Relaxed structures: Pt6InAl

In Pt6InAl, every In atom was replaced by Cd or Pb. Each began in the structure of Pt6InAl, and the atoms and the lattice relaxed within its symmetry.

Pt6InAl (P4/mmm), relaxed in PBEsol (VASP):
{"group": "P4/mmm", "cell": {"a": 3.934, "c": 7.873}, "sites": [["Al", "1d", 0.5, 0.5, 0.5], ["In", "1c", 0.5, 0.5, 0], ["Pt", "1a", 0, 0, 0], ["Pt", "1b", 0, 0, 0.5], ["Pt", "4i", 0, 0.5, 0.2617]]}

Pt6InAl (P4/mmm), relaxed in SCAN (VASP):
{"group": "P4/mmm", "cell": {"a": 3.903, "c": 7.835}, "sites": [["Al", "1d", 0.5, 0.5, 0.5], ["In", "1c", 0.5, 0.5, 0], ["Pt", "1a", 0, 0, 0], ["Pt", "1b", 0, 0, 0.5], ["Pt", "4i", 0, 0.5, 0.2632]]}

Pt6InAl (P4/mmm), relaxed in r2SCAN-L (VASP):
{"group": "P4/mmm", "cell": {"a": 3.986, "c": 7.964}, "sites": [["Al", "1d", 0.5, 0.5, 0.5], ["In", "1c", 0.5, 0.5, 0], ["Pt", "1a", 0, 0, 0], ["Pt", "1b", 0, 0, 0.5], ["Pt", "4i", 0, 0.5, 0.2629]]}

Pt6CdAl (P4/mmm), relaxed in PBEsol (VASP):
{"group": "P4/mmm", "cell": {"a": 3.929, "c": 7.854}, "sites": [["Al", "1d", 0.5, 0.5, 0.5], ["Cd", "1c", 0.5, 0.5, 0], ["Pt", "1a", 0, 0, 0], ["Pt", "1b", 0, 0, 0.5], ["Pt", "4i", 0, 0.5, 0.2621]]}

Pt6CdAl (P4/mmm), relaxed in r2SCAN-L (VASP):
{"group": "P4/mmm", "cell": {"a": 3.985, "c": 7.95}, "sites": [["Al", "1d", 0.5, 0.5, 0.5], ["Cd", "1c", 0.5, 0.5, 0], ["Pt", "1a", 0, 0, 0], ["Pt", "1b", 0, 0, 0.5], ["Pt", "4i", 0, 0.5, 0.2638]]}

Pt6PbAl (P4/mmm), relaxed in PBEsol (VASP):
{"group": "P4/mmm", "cell": {"a": 3.969, "c": 7.978}, "sites": [["Al", "1d", 0.5, 0.5, 0.5], ["Pb", "1c", 0.5, 0.5, 0], ["Pt", "1a", 0, 0, 0], ["Pt", "1b", 0, 0, 0.5], ["Pt", "4i", 0, 0.5, 0.2685]]}

Pt6PbAl (P4/mmm), relaxed in SCAN (VASP):
{"group": "P4/mmm", "cell": {"a": 3.937, "c": 7.977}, "sites": [["Al", "1d", 0.5, 0.5, 0.5], ["Pb", "1c", 0.5, 0.5, 0], ["Pt", "1a", 0, 0, 0], ["Pt", "1b", 0, 0, 0.5], ["Pt", "4i", 0, 0.5, 0.2715]]}

Pt6PbAl (P4/mmm), relaxed in r2SCAN-L (VASP):
{"group": "P4/mmm", "cell": {"a": 4.026, "c": 8.077}, "sites": [["Al", "1d", 0.5, 0.5, 0.5], ["Pb", "1c", 0.5, 0.5, 0], ["Pt", "1a", 0, 0, 0], ["Pt", "1b", 0, 0, 0.5], ["Pt", "4i", 0, 0.5, 0.2708]]}

Pt6CdAl (P4/mmm), held on the lattice of Pt6InAl, relaxed in r2SCAN (VASP):
{"group": "P4/mmm", "cell": {"a": 3.956, "c": 7.917}, "sites": [["Al", "1d", 0.5, 0.5, 0.5], ["Cd", "1c", 0.5, 0.5, 0], ["Pt", "1a", 0, 0, 0], ["Pt", "1b", 0, 0, 0.5], ["Pt", "4i", 0, 0.5, 0.2634]]}

Pt6CdAl (P4/mmm), held on the lattice of Pt6InAl, relaxed in PBEsol (VASP):
{"group": "P4/mmm", "cell": {"a": 3.934, "c": 7.872}, "sites": [["Al", "1d", 0.5, 0.5, 0.5], ["Cd", "1c", 0.5, 0.5, 0], ["Pt", "1a", 0, 0, 0], ["Pt", "1b", 0, 0, 0.5], ["Pt", "4i", 0, 0.5, 0.2623]]}

Pt6CdAl (P4/mmm), held on the lattice of Pt6InAl, relaxed in r2SCAN-L (VASP):
{"group": "P4/mmm", "cell": {"a": 3.986, "c": 7.964}, "sites": [["Al", "1d", 0.5, 0.5, 0.5], ["Cd", "1c", 0.5, 0.5, 0], ["Pt", "1a", 0, 0, 0], ["Pt", "1b", 0, 0, 0.5], ["Pt", "4i", 0, 0.5, 0.2639]]}
